Relaxed structures: Zr2Hf2PtSe10

A uniaxial stress strained Zr2Hf2PtSe10 along [11-20]. Positive strain is tensile. The atoms and the rest of the lattice relaxed, so that the only stress is the imposed one.

Zr2Hf2PtSe10 (P3m1), -1.5% uniaxial strain along [11-20], relaxed in r2SCAN+rVV10 (VASP):
{"group": "Cm", "cell": {"a": 6.528, "b": 3.7, "c": 30.397, "beta": 90.35}, "sites": [["Hf", "2a", 0.0007, 0, 0.4025], ["Hf", "2a", 0.4984, 0.5, 0.9928], ["Pt", "2a", 0.5, 0.5, 0.7997], ["Se", "2a", 0.1649, 0.5, 0.9413], ["Se", "2a", 0.1661, 0.5, 0.1452], ["Se", "2a", 0.1672, 0.5, 0.3511], ["Se", "2a", 0.1673, 0.5, 0.757], ["Se", "2a", 0.1683, 0.5, 0.5549], ["Se", "2a", 0.3317, 0, 0.0442], ["Se", "2a", 0.3327, 0, 0.8425], ["Se", "2a", 0.3328, 0, 0.2501], ["Se", "2a", 0.3341, 0, 0.4539], ["Se", "2a", 0.3349, 0, 0.6599], ["Zr", "2a", 0.0014, 0, 0.6073], ["Zr", "2a", 0.4995, 0.5, 0.1976]]}

Zr2Hf2PtSe10 (P3m1), -1.5% uniaxial strain along [11-20], relaxed in rev-vdW-DF2 (VASP):
{"group": "Cm", "cell": {"a": 6.514, "b": 3.692, "c": 30.027, "beta": 90.37}, "sites": [["Hf", "2a", 0.0002, 0, 0.4028], ["Hf", "2a", 0.4993, 0.5, 0.9922], ["Pt", "2a", 0.5, 0.5, 0.7995], ["Se", "2a", 0.1657, 0.5, 0.9393], ["Se", "2a", 0.1667, 0.5, 0.1438], ["Se", "2a", 0.1668, 0.5, 0.35], ["Se", "2a", 0.1673, 0.5, 0.7555], ["Se", "2a", 0.1677, 0.5, 0.5544], ["Se", "2a", 0.3325, 0, 0.045], ["Se", "2a", 0.3326, 0, 0.8435], ["Se", "2a", 0.3331, 0, 0.2511], ["Se", "2a", 0.3336, 0, 0.4556], ["Se", "2a", 0.334, 0, 0.6619], ["Zr", "2a", 0.0006, 0, 0.608], ["Zr", "2a", 0.4998, 0.5, 0.1975]]}

Zr2Hf2PtSe10 (P3m1), -0.75% uniaxial strain along [11-20], relaxed in r2SCAN+rVV10 (VASP):
{"group": "Cm", "cell": {"a": 6.517, "b": 3.728, "c": 30.345, "beta": 90.18}, "sites": [["Hf", "2a", 0.0004, 0, 0.4025], ["Hf", "2a", 0.4992, 0.5, 0.9926], ["Pt", "2a", 0.5, 0.5, 0.7997], ["Se", "2a", 0.1657, 0.5, 0.9413], ["Se", "2a", 0.1664, 0.5, 0.1452], ["Se", "2a", 0.1669, 0.5, 0.7571], ["Se", "2a", 0.167, 0.5, 0.3512], ["Se", "2a", 0.1674, 0.5, 0.5551], ["Se", "2a", 0.3326, 0, 0.044], ["Se", "2a", 0.3331, 0, 0.8423], ["Se", "2a", 0.3331, 0, 0.25], ["Se", "2a", 0.3338, 0, 0.4539], ["Se", "2a", 0.3341, 0, 0.66], ["Zr", "2a", 0.0007, 0, 0.6075], ["Zr", "2a", 0.4997, 0.5, 0.1976]]}

Zr2Hf2PtSe10 (P3m1), -0.75% uniaxial strain along [11-20], relaxed in rev-vdW-DF2 (VASP):
{"group": "Cm", "cell": {"a": 6.503, "b": 3.72, "c": 29.99, "beta": 90.19}, "sites": [["Hf", "2a", 0.0001, 0, 0.4028], ["Hf", "2a", 0.4996, 0.5, 0.9921], ["Pt", "2a", 0.5, 0.5, 0.7995], ["Se", "2a", 0.1661, 0.5, 0.9393], ["Se", "2a", 0.1666, 0.5, 0.1438], ["Se", "2a", 0.1668, 0.5, 0.3501], ["Se", "2a", 0.167, 0.5, 0.7557], ["Se", "2a", 0.1672, 0.5, 0.5545], ["Se", "2a", 0.3329, 0, 0.0448], ["Se", "2a", 0.333, 0, 0.8434], ["Se", "2a", 0.3332, 0, 0.251], ["Se", "2a", 0.3335, 0, 0.4555], ["Se", "2a", 0.3338, 0, 0.6619], ["Zr", "2a", 0.0004, 0, 0.6081], ["Zr", "2a", 0.4999, 0.5, 0.1975]]}

Zr2Hf2PtSe10 (P3m1), +0.75% uniaxial strain along [11-20], relaxed in r2SCAN+rVV10 (VASP):
{"group": "Cm", "cell": {"a": 6.496, "b": 3.785, "c": 30.234, "beta": 90.18}, "sites": [["Hf", "2a", 0.0001, 0, 0.4026], ["Hf", "2a", 0.4995, 0.5, 0.9923], ["Pt", "2a", 0.5, 0.5, 0.7997], ["Se", "2a", 0.1662, 0.5, 0.0435], ["Se", "2a", 0.1664, 0.5, 0.8421], ["Se", "2a", 0.1666, 0.5, 0.2498], ["Se", "2a", 0.1668, 0.5, 0.4538], ["Se", "2a", 0.1672, 0.5, 0.6602], ["Se", "2a", 0.3327, 0, 0.9411], ["Se", "2a", 0.3332, 0, 0.1452], ["Se", "2a", 0.3334, 0, 0.3514], ["Se", "2a", 0.3336, 0, 0.7573], ["Se", "2a", 0.3338, 0, 0.5555], ["Zr", "2a", 0.0004, 0, 0.6078], ["Zr", "2a", 0.4999, 0.5, 0.1975]]}

Zr2Hf2PtSe10 (P3m1), +0.75% uniaxial strain along [11-20], relaxed in rev-vdW-DF2 (VASP):
{"group": "Cm", "cell": {"a": 6.481, "b": 3.777, "c": 29.89, "beta": 90.19}, "sites": [["Hf", "2a", 0.0004, 0, 0.4029], ["Hf", "2a", 0.4992, 0.5, 0.9918], ["Pt", "2a", 0, 0, 0.7995], ["Se", "2a", 0.1658, 0.5, 0.0443], ["Se", "2a", 0.1663, 0.5, 0.2508], ["Se", "2a", 0.1664, 0.5, 0.8431], ["Se", "2a", 0.1671, 0.5, 0.4554], ["Se", "2a", 0.1675, 0.5, 0.6621], ["Se", "2a", 0.3324, 0, 0.9391], ["Se", "2a", 0.333, 0, 0.1439], ["Se", "2a", 0.3337, 0, 0.3503], ["Se", "2a", 0.3337, 0, 0.756], ["Se", "2a", 0.3342, 0, 0.555], ["Zr", "2a", 0.0007, 0, 0.6084], ["Zr", "2a", 0.4996, 0.5, 0.1974]]}

Zr2Hf2PtSe10 (P3m1), +1.5% uniaxial strain along [11-20], relaxed in r2SCAN+rVV10 (VASP):
{"group": "Cm", "cell": {"a": 6.485, "b": 3.813, "c": 30.174, "beta": 90.37}, "sites": [["Hf", "2a", 0.0002, 0, 0.4027], ["Hf", "2a", 0.4991, 0.5, 0.9922], ["Pt", "2a", 0.5, 0.5, 0.7997], ["Se", "2a", 0.1659, 0.5, 0.0433], ["Se", "2a", 0.1662, 0.5, 0.842], ["Se", "2a", 0.1666, 0.5, 0.2496], ["Se", "2a", 0.1671, 0.5, 0.4538], ["Se", "2a", 0.1678, 0.5, 0.6602], ["Se", "2a", 0.3321, 0, 0.941], ["Se", "2a", 0.3331, 0, 0.1452], ["Se", "2a", 0.3334, 0, 0.3515], ["Se", "2a", 0.3338, 0, 0.7575], ["Se", "2a", 0.3342, 0, 0.5557], ["Zr", "2a", 0.0008, 0, 0.6079], ["Zr", "2a", 0.4998, 0.5, 0.1975]]}

Zr2Hf2PtSe10 (P3m1), +1.5% uniaxial strain along [11-20], relaxed in rev-vdW-DF2 (VASP):
{"group": "Cm", "cell": {"a": 6.47, "b": 3.805, "c": 29.831, "beta": 90.38}, "sites": [["Hf", "2a", 0.0007, 0, 0.4029], ["Hf", "2a", 0.4985, 0.5, 0.9916], ["Pt", "2a", 0.0001, 0, 0.7995], ["Se", "2a", 0.165, 0.5, 0.0441], ["Se", "2a", 0.1659, 0.5, 0.2507], ["Se", "2a", 0.1662, 0.5, 0.843], ["Se", "2a", 0.1675, 0.5, 0.4554], ["Se", "2a", 0.1684, 0.5, 0.6622], ["Se", "2a", 0.3315, 0, 0.939], ["Se", "2a", 0.3326, 0, 0.1439], ["Se", "2a", 0.3339, 0, 0.3504], ["Se", "2a", 0.334, 0, 0.7561], ["Se", "2a", 0.3351, 0, 0.5552], ["Zr", "2a", 0.0014, 0, 0.6086], ["Zr", "2a", 0.4992, 0.5, 0.1973]]}

Zr2Hf2PtSe10 (P3m1), +1.5% uniaxial strain along [11-20], other dimensions held, relaxed in r2SCAN+rVV10 (VASP):
{"group": "Cm", "cell": {"a": 6.507, "b": 3.813, "c": 30.284, "beta": 90.0}, "sites": [["Hf", "2a", 0.0005, 0, 0.5973], ["Hf", "2a", 0.4984, 0.5, 0.0078], ["Pt", "2a", 0.4999, 0.5, 0.2002], ["Se", "2a", 0.1639, 0.5, 0.957], ["Se", "2a", 0.165, 0.5, 0.7506], ["Se", "2a", 0.1653, 0.5, 0.1582], ["Se", "2a", 0.1662, 0.5, 0.5464], ["Se", "2a", 0.1674, 0.5, 0.34], ["Se", "2a", 0.3327, 0, 0.0588], ["Se", "2a", 0.3339, 0, 0.8545], ["Se", "2a", 0.3346, 0, 0.2423], ["Se", "2a", 0.3349, 0, 0.6482], ["Se", "2a", 0.3363, 0, 0.444], ["Zr", "2a", 0.0017, 0, 0.3921], ["Zr", "2a", 0.4995, 0.5, 0.8026]]}

Zr2Hf2PtSe10 (P3m1), +1.5% uniaxial strain along [11-20], other dimensions held, relaxed in rev-vdW-DF2 (VASP):
{"group": "Cm", "cell": {"a": 6.493, "b": 3.805, "c": 29.944, "beta": 90.0}, "sites": [["Hf", "2a", 0.0009, 0, 0.5971], ["Hf", "2a", 0.498, 0.5, 0.0083], ["Pt", "2a", 0.4999, 0.5, 0.2005], ["Se", "2a", 0.1633, 0.5, 0.9561], ["Se", "2a", 0.1646, 0.5, 0.7496], ["Se", "2a", 0.1651, 0.5, 0.1572], ["Se", "2a", 0.1664, 0.5, 0.5449], ["Se", "2a", 0.1678, 0.5, 0.3382], ["Se", "2a", 0.3322, 0, 0.0606], ["Se", "2a", 0.3337, 0, 0.8558], ["Se", "2a", 0.3347, 0, 0.2437], ["Se", "2a", 0.3353, 0, 0.6493], ["Se", "2a", 0.3369, 0, 0.4446], ["Zr", "2a", 0.002, 0, 0.3915], ["Zr", "2a", 0.4992, 0.5, 0.8027]]}
